Relaxed structures: NbPt

In NbPt, every Pt atom was replaced by Ni, Cu or Pd. Each began in the structure of NbPt, and the atoms and the lattice relaxed within its symmetry.

NbPt (P4/mmm), relaxed in LDA (VASP):
{"group": "P4/mmm", "cell": {"a": 2.779, "c": 4.078}, "sites": [["Nb", "1a", 0, 0, 0], ["Pt", "1d", 0.5, 0.5, 0.5]]}

NbPt (P4/mmm), relaxed in TPSS (VASP):
{"group": "P4/mmm", "cell": {"a": 2.805, "c": 4.106}, "sites": [["Nb", "1a", 0, 0, 0], ["Pt", "1d", 0.5, 0.5, 0.5]]}

NbPt (P4/mmm), relaxed in mBEEF (VASP):
{"group": "P4/mmm", "cell": {"a": 2.772, "c": 4.073}, "sites": [["Nb", "1a", 0, 0, 0], ["Pt", "1d", 0.5, 0.5, 0.5]]}

NbNi (P4/mmm), relaxed in LDA (VASP):
{"group": "P4/mmm", "cell": {"a": 2.703, "c": 3.732}, "sites": [["Nb", "1a", 0, 0, 0], ["Ni", "1d", 0.5, 0.5, 0.5]]}

NbNi (P4/mmm), relaxed in TPSS (VASP):
{"group": "P4/mmm", "cell": {"a": 2.725, "c": 3.771}, "sites": [["Nb", "1a", 0, 0, 0], ["Ni", "1d", 0.5, 0.5, 0.5]]}

NbNi (P4/mmm), relaxed in mBEEF (VASP):
{"group": "P4/mmm", "cell": {"a": 2.698, "c": 3.785}, "sites": [["Nb", "1a", 0, 0, 0], ["Ni", "1d", 0.5, 0.5, 0.5]]}

NbCu (P4/mmm), relaxed in LDA (VASP):
{"group": "P4/mmm", "cell": {"a": 2.718, "c": 3.87}, "sites": [["Cu", "1d", 0.5, 0.5, 0.5], ["Nb", "1a", 0, 0, 0]]}

NbCu (P4/mmm), relaxed in TPSS (VASP):
{"group": "P4/mmm", "cell": {"a": 2.744, "c": 3.904}, "sites": [["Cu", "1d", 0.5, 0.5, 0.5], ["Nb", "1a", 0, 0, 0]]}

NbCu (P4/mmm), relaxed in mBEEF (VASP):
{"group": "P4/mmm", "cell": {"a": 2.722, "c": 3.91}, "sites": [["Cu", "1d", 0.5, 0.5, 0.5], ["Nb", "1a", 0, 0, 0]]}

NbPd (P4/mmm), relaxed in LDA (VASP):
{"group": "P4/mmm", "cell": {"a": 2.765, "c": 4.069}, "sites": [["Nb", "1a", 0, 0, 0], ["Pd", "1d", 0.5, 0.5, 0.5]]}

NbPd (P4/mmm), relaxed in TPSS (VASP):
{"group": "P4/mmm", "cell": {"a": 2.796, "c": 4.108}, "sites": [["Nb", "1a", 0, 0, 0], ["Pd", "1d", 0.5, 0.5, 0.5]]}

NbPd (P4/mmm), relaxed in mBEEF (VASP):
{"group": "P4/mmm", "cell": {"a": 2.775, "c": 4.093}, "sites": [["Nb", "1a", 0, 0, 0], ["Pd", "1d", 0.5, 0.5, 0.5]]}

NbNi (P4/mmm), held on the lattice of NbPt, spin-polarized, relaxed in r2SCAN (VASP):
{"group": "P4/mmm", "cell": {"a": 2.804, "c": 4.108}, "sites": [["Nb", "1a", 0, 0, 0], ["Ni", "1d", 0.5, 0.5, 0.5]]}

NbNi (P4/mmm), held on the lattice of NbPt, spin-polarized, relaxed in PBEsol (Quantum ESPRESSO):
{"group": "P4/mmm", "cell": {"a": 2.783, "c": 4.078}, "sites": [["Nb", "1a", 0, 0, 0], ["Ni", "1d", 0.5, 0.5, 0.5]]}

NbNi (P4/mmm), held on the lattice of NbPt, spin-polarized, relaxed in LDA (VASP):
{"group": "P4/mmm", "cell": {"a": 2.779, "c": 4.078}, "sites": [["Nb", "1a", 0, 0, 0], ["Ni", "1d", 0.5, 0.5, 0.5]]}

NbNi (P4/mmm), held on the lattice of NbPt, spin-polarized, relaxed in TPSS (VASP):
{"group": "P4/mmm", "cell": {"a": 2.805, "c": 4.106}, "sites": [["Nb", "1a", 0, 0, 0], ["Ni", "1d", 0.5, 0.5, 0.5]]}

NbNi (P4/mmm), held on the lattice of NbPt, spin-polarized, relaxed in mBEEF (VASP):
{"group": "P4/mmm", "cell": {"a": 2.772, "c": 4.073}, "sites": [["Nb", "1a", 0, 0, 0], ["Ni", "1d", 0.5, 0.5, 0.5]]}
